Relaxed structures: Ca5Si2Bi

One point defect at a time was put into Ca5Si2Bi: Ca vacancy (9-fold site); Bi-on-Ca antisite (9-fold site); Ca interstitial. The perfect cell has 32 atoms. Its lattice was held, and the atoms relaxed.

A neutral Ca vacancy (9-fold site) in Ca5Si2Bi (Fmmm), 32-atom cell, relaxed in r2SCAN:
31
Lattice="-3.9008 3.9008 -7.4808 3.9008 -3.9008 -7.4808 -7.8015 -7.8015 0" pbc="T T T"
Ca -5.262 -6.46 -12.953
Ca -2.552 -1.303 -12.936
Bi -7.801 -7.76 -11.245
Bi -3.87 -3.928 -11.235
Ca -5.252 -9.153 -9.559
Ca -2.528 -6.429 -9.505
Ca -6.337 -5.251 -9.461
Ca -1.417 -2.56 -9.496
Ca -5.304 -1.403 -9.527
Ca -2.575 1.326 -9.523
Si -3.06 -8.718 -7.555
Si -4.818 -6.96 -7.555
Ca -7.786 -7.805 -7.536
Si -8.686 -4.785 -7.521
Si -0.817 -4.718 -7.508
Si -6.917 -3.016 -7.487
Si 0.925 -2.975 -7.548
Si -3.027 -0.901 -7.47
Si -4.802 0.874 -7.47
Ca -0.205 -7.669 -7.199
Ca -3.769 -4.106 -7.199
Ca -5.22 -9.12 -5.517
Ca -6.46 -5.262 -5.472
Ca -1.303 -2.552 -5.455
Ca -5.283 -1.382 -5.486
Ca -2.538 1.363 -5.49
Bi -7.76 -7.801 -3.764
Bi -3.928 -3.87 -3.754
Ca -5.251 -6.337 -1.98
Ca -2.56 -1.417 -2.015
Ca -7.805 -7.786 -0.055

A neutral Ca vacancy (9-fold site) in Ca5Si2Bi (Fmmm), 32-atom cell, relaxed in PBEsol:
31
Lattice="-3.8662 3.8662 -7.3795 3.8662 -3.8662 -7.3795 -7.7326 -7.7326 0" pbc="T T T"
Ca -5.21 -6.403 -12.762
Ca -2.527 -1.297 -12.756
Bi -7.738 -7.698 -11.089
Bi -3.845 -3.882 -11.078
Ca -5.205 -9.071 -9.44
Ca -2.512 -6.378 -9.39
Ca -1.389 -2.543 -9.378
Ca -5.259 -1.393 -9.41
Ca -2.55 1.316 -9.396
Ca -6.3 -5.198 -9.346
Si -3.026 -8.645 -7.454
Si -4.778 -6.892 -7.454
Ca -7.716 -7.735 -7.424
Si -8.613 -4.747 -7.408
Si -0.817 -4.683 -7.399
Si -6.846 -2.98 -7.375
Si 0.925 -2.941 -7.435
Si -3 -0.904 -7.377
Si -4.77 0.866 -7.377
Ca -0.187 -7.615 -7.135
Ca -3.749 -4.053 -7.135
Ca -5.16 -9.026 -5.42
Ca -6.403 -5.21 -5.382
Ca -1.297 -2.527 -5.377
Ca -5.226 -1.36 -5.39
Ca -2.526 1.341 -5.407
Bi -7.698 -7.738 -3.71
Bi -3.882 -3.845 -3.698
Ca -5.198 -6.3 -1.967
Ca -2.543 -1.389 -1.999
Ca -7.735 -7.716 -0.044

A neutral Bi-on-Ca antisite (9-fold site) in Ca5Si2Bi (Fmmm), 32-atom cell, relaxed in r2SCAN:
32
Lattice="-3.9008 3.9008 -7.4808 3.9008 -3.9008 -7.4808 -7.8015 -7.8015 0" pbc="T T T"
Ca -5.24 -6.465 -12.918
Ca -2.55 -1.281 -12.921
Bi -7.783 -7.776 -11.219
Bi -3.786 -3.905 -11.212
Ca -5.239 -9.14 -9.587
Ca -6.391 -5.165 -9.566
Ca -2.509 -6.41 -9.527
Ca -1.367 -2.539 -9.511
Ca -5.261 -1.36 -9.536
Ca -2.582 1.319 -9.535
Si 0.954 -2.947 -7.574
Si -3.047 -8.716 -7.54
Ca -7.811 -7.784 -7.544
Si -4.815 -6.948 -7.54
Si -8.671 -4.77 -7.526
Si -0.783 -4.684 -7.515
Si -6.902 -3.001 -7.489
Si -3.009 -0.887 -7.467
Si -4.788 0.892 -7.467
Ca -0.143 -7.654 -7.251
Ca -3.753 -4.044 -7.251
Ca -5.311 -9.212 -5.469
Ca -5.26 -1.359 -5.485
Ca -2.534 1.367 -5.474
Ca -6.465 -5.24 -5.438
Ca -1.281 -2.55 -5.44
Bi -3.032 -6.932 -5.253
Bi -7.776 -7.783 -3.739
Bi -3.905 -3.786 -3.731
Ca -5.165 -6.391 -2.085
Ca -2.539 -1.367 -2.03
Ca -7.784 -7.811 -0.063

A neutral Bi-on-Ca antisite (9-fold site) in Ca5Si2Bi (Fmmm), 32-atom cell, relaxed in PBEsol:
32
Lattice="-3.8662 3.8662 -7.3795 3.8662 -3.8662 -7.3795 -7.7326 -7.7326 0" pbc="T T T"
Ca -5.196 -6.401 -12.739
Ca -2.53 -1.278 -12.74
Bi -7.715 -7.704 -11.069
Bi -3.773 -3.867 -11.057
Ca -5.187 -9.054 -9.457
Ca -2.494 -6.36 -9.393
Ca -6.356 -5.119 -9.441
Ca -1.339 -2.521 -9.395
Ca -5.218 -1.351 -9.419
Ca -2.557 1.31 -9.409
Si 0.949 -2.918 -7.462
Si -3.011 -8.649 -7.438
Ca -7.743 -7.716 -7.429
Si -4.783 -6.877 -7.438
Si -8.601 -4.735 -7.411
Si -0.789 -4.655 -7.406
Si -6.834 -2.968 -7.377
Si -2.982 -0.89 -7.374
Si -4.756 0.884 -7.374
Ca -0.121 -7.609 -7.193
Ca -3.743 -3.987 -7.193
Ca -5.249 -9.115 -5.386
Ca -6.401 -5.196 -5.359
Ca -1.278 -2.53 -5.361
Ca -5.205 -1.339 -5.392
Ca -2.524 1.342 -5.384
Bi -2.958 -6.824 -5.175
Bi -7.704 -7.715 -3.689
Bi -3.867 -3.773 -3.678
Ca -5.119 -6.356 -2.062
Ca -2.521 -1.339 -2.016
Ca -7.716 -7.743 -0.05

A neutral Ca interstitial in Ca5Si2Bi (Fmmm), 32-atom cell, relaxed in r2SCAN:
{"group": "Amm2", "cell": {"a": 11.033, "b": 11.033, "c": 14.962}, "sites": [["Bi", "8f", 0.2607, 0.2398, 0.001], ["Ca", "2b", 0.5, 0, 0.9749], ["Ca", "4c", 0.1688, 0, 0.3924], ["Ca", "4c", 0.1691, 0, 0.1101], ["Ca", "4c", 0.2797, 0, 0.8709], ["Ca", "4c", 0.3333, 0, 0.6133], ["Ca", "4d", 0, 0.1706, 0.8857], ["Ca", "4d", 0, 0.1746, 0.6032], ["Ca", "4e", 0.5, 0.1641, 0.3931], ["Ca", "4e", 0.5, 0.1971, 0.1346], ["Ca", "8f", 0.2451, 0.2438, 0.2506], ["Si", "4c", 0.1083, 0, 0.7366], ["Si", "4c", 0.3859, 0, 0.2483], ["Si", "4d", 0, 0.1131, 0.2508], ["Si", "4e", 0.5, 0.1096, 0.7704]]}

A neutral Ca interstitial in Ca5Si2Bi (Fmmm), 32-atom cell, relaxed in PBEsol:
{"group": "Amm2", "cell": {"a": 10.936, "b": 10.935, "c": 14.759}, "sites": [["Bi", "8f", 0.2598, 0.2409, 0.0007], ["Ca", "2b", 0.5, 0, 0.98], ["Ca", "4c", 0.1697, 0, 0.392], ["Ca", "4c", 0.1699, 0, 0.1104], ["Ca", "4c", 0.2814, 0, 0.8709], ["Ca", "4c", 0.3336, 0, 0.6138], ["Ca", "4d", 0, 0.1704, 0.885], ["Ca", "4d", 0, 0.1757, 0.6033], ["Ca", "4e", 0.5, 0.1644, 0.3924], ["Ca", "4e", 0.5, 0.1997, 0.1346], ["Ca", "8f", 0.2453, 0.2444, 0.2506], ["Si", "4c", 0.1089, 0, 0.7358], ["Si", "4c", 0.3854, 0, 0.2468], ["Si", "4d", 0, 0.1137, 0.2508], ["Si", "4e", 0.5, 0.1102, 0.7715]]}
